Relaxed structures: NbP2

Biaxial strain was applied to NbP2 in the (001) plane. Positive strain is tensile. The atoms and the rest of the lattice relaxed, so that the only stress is the imposed one.

NbP2 (C2/m), relaxed in AM05 (VASP):
{"group": "C2/m", "cell": {"a": 8.796, "b": 3.228, "c": 7.481, "beta": 118.94}, "sites": [["Nb", "4i", 0.1591, 0, 0.2], ["P", "4i", 0.0978, 0.5, 0.8991], ["P", "4i", 0.1344, 0, 0.526]]}

NbP2 (C2/m), relaxed in r2SCAN+D3(BJ) (our DFT code):
{"group": "C2/m", "cell": {"a": 8.834, "b": 3.272, "c": 7.515, "beta": 119.05}, "sites": [["Nb", "4i", 0.16, 0, 0.2008], ["P", "4i", 0.0968, 0.5, 0.9002], ["P", "4i", 0.1332, 0, 0.5264]]}

NbP2 (C2/m), relaxed in SCAN+rVV10 (VASP):
{"group": "C2/m", "cell": {"a": 8.831, "b": 3.275, "c": 7.525, "beta": 119.03}, "sites": [["Nb", "4i", 0.1599, 0, 0.2009], ["P", "4i", 0.0976, 0.5, 0.9017], ["P", "4i", 0.1333, 0, 0.5264]]}

NbP2 (C2/m), relaxed in HSEsol (our DFT code):
{"group": "C2/m", "cell": {"a": 8.782, "b": 3.237, "c": 7.46, "beta": 118.99}, "sites": [["Nb", "4i", 0.1593, 0, 0.2], ["P", "4i", 0.0963, 0.5, 0.8982], ["P", "4i", 0.134, 0, 0.5257]]}

NbP2 (C2/m), relaxed in BLYP (SIESTA):
{"group": "C2/m", "cell": {"a": 9.062, "b": 3.381, "c": 7.696, "beta": 119.18}, "sites": [["Nb", "4i", 0.1605, 0, 0.2009], ["P", "4i", 0.0954, 0.5, 0.9007], ["P", "4i", 0.1339, 0, 0.5276]]}

NbP2 (C2/m), -1% biaxial strain in the (001) plane, relaxed in r2SCAN (our DFT code):
{"group": "C2/m", "cell": {"a": 8.784, "b": 3.262, "c": 7.575, "beta": 118.6}, "sites": [["Nb", "4i", 0.1592, 0, 0.2008], ["P", "4i", 0.0984, 0.5, 0.9029], ["P", "4i", 0.1341, 0, 0.5266]]}

NbP2 (C2/m), -1% biaxial strain in the (001) plane, relaxed in PBEsol (our DFT code):
{"group": "C2/m", "cell": {"a": 8.731, "b": 3.21, "c": 7.516, "beta": 118.47}, "sites": [["Nb", "4i", 0.1588, 0, 0.2002], ["P", "4i", 0.0989, 0.5, 0.9005], ["P", "4i", 0.1352, 0, 0.526]]}

NbP2 (C2/m), -1% biaxial strain in the (001) plane, relaxed in AM05 (VASP):
{"group": "C2/m", "cell": {"a": 8.706, "b": 3.196, "c": 7.504, "beta": 118.43}, "sites": [["Nb", "4i", 0.1585, 0, 0.2002], ["P", "4i", 0.0995, 0.5, 0.9011], ["P", "4i", 0.1354, 0, 0.526]]}

NbP2 (C2/m), -1% biaxial strain in the (001) plane, relaxed in r2SCAN+D3(BJ) (our DFT code):
{"group": "C2/m", "cell": {"a": 8.747, "b": 3.239, "c": 7.536, "beta": 118.6}, "sites": [["Nb", "4i", 0.1592, 0, 0.2008], ["P", "4i", 0.0985, 0.5, 0.902], ["P", "4i", 0.134, 0, 0.5263]]}

NbP2 (C2/m), -1% biaxial strain in the (001) plane, relaxed in SCAN+rVV10 (VASP):
{"group": "C2/m", "cell": {"a": 8.743, "b": 3.242, "c": 7.544, "beta": 118.56}, "sites": [["Nb", "4i", 0.1591, 0, 0.201], ["P", "4i", 0.0994, 0.5, 0.9035], ["P", "4i", 0.134, 0, 0.5264]]}

NbP2 (C2/m), -1% biaxial strain in the (001) plane, relaxed in HSEsol (our DFT code):
{"group": "C2/m", "cell": {"a": 8.699, "b": 3.203, "c": 7.482, "beta": 118.56}, "sites": [["Nb", "4i", 0.1587, 0, 0.2001], ["P", "4i", 0.0982, 0.5, 0.9001], ["P", "4i", 0.1345, 0, 0.5256]]}

NbP2 (C2/m), -1% biaxial strain in the (001) plane, relaxed in HSE06 (our DFT code):
{"group": "C2/m", "cell": {"a": 8.741, "b": 3.226, "c": 7.522, "beta": 118.58}, "sites": [["Nb", "4i", 0.1589, 0, 0.2003], ["P", "4i", 0.098, 0.5, 0.9005], ["P", "4i", 0.1343, 0, 0.5256]]}

NbP2 (C2/m), -0.5% biaxial strain in the (001) plane, relaxed in r2SCAN (our DFT code):
{"group": "C2/m", "cell": {"a": 8.829, "b": 3.278, "c": 7.566, "beta": 118.85}, "sites": [["Nb", "4i", 0.1597, 0, 0.2008], ["P", "4i", 0.0976, 0.5, 0.902], ["P", "4i", 0.1336, 0, 0.5264]]}

NbP2 (C2/m), -0.5% biaxial strain in the (001) plane, relaxed in PBEsol (our DFT code):
{"group": "C2/m", "cell": {"a": 8.776, "b": 3.226, "c": 7.502, "beta": 118.73}, "sites": [["Nb", "4i", 0.1591, 0, 0.2001], ["P", "4i", 0.0979, 0.5, 0.8995], ["P", "4i", 0.1347, 0, 0.5261]]}

NbP2 (C2/m), -0.5% biaxial strain in the (001) plane, relaxed in AM05 (VASP):
{"group": "C2/m", "cell": {"a": 8.751, "b": 3.213, "c": 7.491, "beta": 118.7}, "sites": [["Nb", "4i", 0.1588, 0, 0.2001], ["P", "4i", 0.0987, 0.5, 0.9001], ["P", "4i", 0.1349, 0, 0.526]]}

NbP2 (C2/m), -0.5% biaxial strain in the (001) plane, relaxed in r2SCAN+D3(BJ) (our DFT code):
{"group": "C2/m", "cell": {"a": 8.792, "b": 3.255, "c": 7.525, "beta": 118.83}, "sites": [["Nb", "4i", 0.1596, 0, 0.2008], ["P", "4i", 0.0976, 0.5, 0.9011], ["P", "4i", 0.1336, 0, 0.5263]]}

NbP2 (C2/m), -0.5% biaxial strain in the (001) plane, relaxed in SCAN+rVV10 (VASP):
{"group": "C2/m", "cell": {"a": 8.787, "b": 3.258, "c": 7.535, "beta": 118.8}, "sites": [["Nb", "4i", 0.1595, 0, 0.2009], ["P", "4i", 0.0985, 0.5, 0.9026], ["P", "4i", 0.1336, 0, 0.5263]]}

NbP2 (C2/m), -0.5% biaxial strain in the (001) plane, relaxed in HSEsol (our DFT code):
{"group": "C2/m", "cell": {"a": 8.743, "b": 3.219, "c": 7.471, "beta": 118.8}, "sites": [["Nb", "4i", 0.1591, 0, 0.2], ["P", "4i", 0.0971, 0.5, 0.899], ["P", "4i", 0.1342, 0, 0.5255]]}

NbP2 (C2/m), -0.5% biaxial strain in the (001) plane, relaxed in HSE06 (our DFT code):
{"group": "C2/m", "cell": {"a": 8.785, "b": 3.242, "c": 7.511, "beta": 118.79}, "sites": [["Nb", "4i", 0.1592, 0, 0.2001], ["P", "4i", 0.0968, 0.5, 0.8992], ["P", "4i", 0.134, 0, 0.5253]]}

NbP2 (C2/m), +0.5% biaxial strain in the (001) plane, relaxed in r2SCAN (our DFT code):
{"group": "C2/m", "cell": {"a": 8.917, "b": 3.311, "c": 7.547, "beta": 119.29}, "sites": [["Nb", "4i", 0.1603, 0, 0.2008], ["P", "4i", 0.096, 0.5, 0.9004], ["P", "4i", 0.1329, 0, 0.5266]]}

NbP2 (C2/m), +0.5% biaxial strain in the (001) plane, relaxed in PBEsol (our DFT code):
{"group": "C2/m", "cell": {"a": 8.864, "b": 3.259, "c": 7.48, "beta": 119.19}, "sites": [["Nb", "4i", 0.1598, 0, 0.2001], ["P", "4i", 0.0962, 0.5, 0.8976], ["P", "4i", 0.134, 0, 0.5261]]}

NbP2 (C2/m), +0.5% biaxial strain in the (001) plane, relaxed in AM05 (VASP):
{"group": "C2/m", "cell": {"a": 8.838, "b": 3.245, "c": 7.469, "beta": 119.17}, "sites": [["Nb", "4i", 0.1595, 0, 0.1999], ["P", "4i", 0.0968, 0.5, 0.8981], ["P", "4i", 0.1341, 0, 0.526]]}

NbP2 (C2/m), +0.5% biaxial strain in the (001) plane, relaxed in r2SCAN+D3(BJ) (our DFT code):
{"group": "C2/m", "cell": {"a": 8.88, "b": 3.288, "c": 7.506, "beta": 119.27}, "sites": [["Nb", "4i", 0.1604, 0, 0.2008], ["P", "4i", 0.096, 0.5, 0.8995], ["P", "4i", 0.1328, 0, 0.5264]]}

NbP2 (C2/m), +0.5% biaxial strain in the (001) plane, relaxed in SCAN+rVV10 (VASP):
{"group": "C2/m", "cell": {"a": 8.875, "b": 3.291, "c": 7.514, "beta": 119.21}, "sites": [["Nb", "4i", 0.16, 0, 0.2009], ["P", "4i", 0.097, 0.5, 0.9008], ["P", "4i", 0.1331, 0, 0.5267]]}

NbP2 (C2/m), +1% biaxial strain in the (001) plane, relaxed in AM05 (VASP):
{"group": "C2/m", "cell": {"a": 8.882, "b": 3.261, "c": 7.459, "beta": 119.39}, "sites": [["Nb", "4i", 0.16, 0, 0.1999], ["P", "4i", 0.0957, 0.5, 0.897], ["P", "4i", 0.1337, 0, 0.5259]]}

NbP2 (C2/m), +1% biaxial strain in the (001) plane, relaxed in r2SCAN+D3(BJ) (our DFT code):
{"group": "C2/m", "cell": {"a": 8.924, "b": 3.304, "c": 7.497, "beta": 119.49}, "sites": [["Nb", "4i", 0.1607, 0, 0.2008], ["P", "4i", 0.0952, 0.5, 0.8987], ["P", "4i", 0.1324, 0, 0.5264]]}

NbP2 (C2/m), +1% biaxial strain in the (001) plane, relaxed in SCAN+rVV10 (VASP):
{"group": "C2/m", "cell": {"a": 8.919, "b": 3.308, "c": 7.505, "beta": 119.42}, "sites": [["Nb", "4i", 0.1604, 0, 0.2009], ["P", "4i", 0.0963, 0.5, 0.9], ["P", "4i", 0.1327, 0, 0.5267]]}

NbP2 (C2/m), +1% biaxial strain in the (001) plane, relaxed in HSEsol (our DFT code):
{"group": "C2/m", "cell": {"a": 8.875, "b": 3.268, "c": 7.461, "beta": 119.51}, "sites": [["Nb", "4i", 0.1596, 0, 0.2003], ["P", "4i", 0.0971, 0.5, 0.8992], ["P", "4i", 0.1329, 0, 0.5263]]}

NbP2 (C2/m), +1% biaxial strain in the (001) plane, relaxed in HSE06 (our DFT code):
{"group": "C2/m", "cell": {"a": 8.917, "b": 3.291, "c": 7.501, "beta": 119.52}, "sites": [["Nb", "4i", 0.1598, 0, 0.2005], ["P", "4i", 0.0968, 0.5, 0.8995], ["P", "4i", 0.1327, 0, 0.5262]]}

NbP2 (C2/m), +1% biaxial strain in the (001) plane, relaxed in BLYP (SIESTA):
{"group": "C2/m", "cell": {"a": 9.15, "b": 3.416, "c": 7.679, "beta": 119.62}, "sites": [["Nb", "4i", 0.161, 0, 0.201], ["P", "4i", 0.094, 0.5, 0.8996], ["P", "4i", 0.1334, 0, 0.5279]]}

NbP2 (C2/m), +1% biaxial strain in the (001) plane, other dimensions held, relaxed in r2SCAN (our DFT code):
{"group": "C2/m", "cell": {"a": 8.962, "b": 3.328, "c": 7.573, "beta": 119.3}, "sites": [["Nb", "4i", 0.1604, 0, 0.2008], ["P", "4i", 0.0957, 0.5, 0.9008], ["P", "4i", 0.1329, 0, 0.5267]]}

NbP2 (C2/m), +1% biaxial strain in the (001) plane, other dimensions held, relaxed in PBEsol (our DFT code):
{"group": "C2/m", "cell": {"a": 8.908, "b": 3.275, "c": 7.508, "beta": 119.2}, "sites": [["Nb", "4i", 0.1598, 0, 0.2001], ["P", "4i", 0.096, 0.5, 0.8981], ["P", "4i", 0.134, 0, 0.5263]]}

NbP2 (C2/m), +1% biaxial strain in the (001) plane, other dimensions held, relaxed in AM05 (VASP):
{"group": "C2/m", "cell": {"a": 8.882, "b": 3.261, "c": 7.497, "beta": 119.17}, "sites": [["Nb", "4i", 0.1596, 0, 0.2], ["P", "4i", 0.0966, 0.5, 0.8986], ["P", "4i", 0.1341, 0, 0.5261]]}

NbP2 (C2/m), +1% biaxial strain in the (001) plane, other dimensions held, relaxed in r2SCAN+D3(BJ) (our DFT code):
{"group": "C2/m", "cell": {"a": 8.924, "b": 3.304, "c": 7.534, "beta": 119.3}, "sites": [["Nb", "4i", 0.1604, 0, 0.2008], ["P", "4i", 0.0958, 0.5, 0.8999], ["P", "4i", 0.1328, 0, 0.5265]]}

NbP2 (C2/m), +1% biaxial strain in the (001) plane, other dimensions held, relaxed in SCAN+rVV10 (VASP):
{"group": "C2/m", "cell": {"a": 8.919, "b": 3.308, "c": 7.544, "beta": 119.27}, "sites": [["Nb", "4i", 0.1601, 0, 0.2009], ["P", "4i", 0.0969, 0.5, 0.9013], ["P", "4i", 0.1331, 0, 0.5268]]}

NbP2 (C2/m), +1% biaxial strain in the (001) plane, other dimensions held, relaxed in HSEsol (our DFT code):
{"group": "C2/m", "cell": {"a": 8.875, "b": 3.268, "c": 7.48, "beta": 119.27}, "sites": [["Nb", "4i", 0.1598, 0, 0.2003], ["P", "4i", 0.0964, 0.5, 0.8991], ["P", "4i", 0.1332, 0, 0.5265]]}

NbP2 (C2/m), +1% biaxial strain in the (001) plane, other dimensions held, relaxed in HSE06 (our DFT code):
{"group": "C2/m", "cell": {"a": 8.917, "b": 3.291, "c": 7.522, "beta": 119.28}, "sites": [["Nb", "4i", 0.1598, 0, 0.2004], ["P", "4i", 0.0963, 0.5, 0.8996], ["P", "4i", 0.133, 0, 0.5263]]}
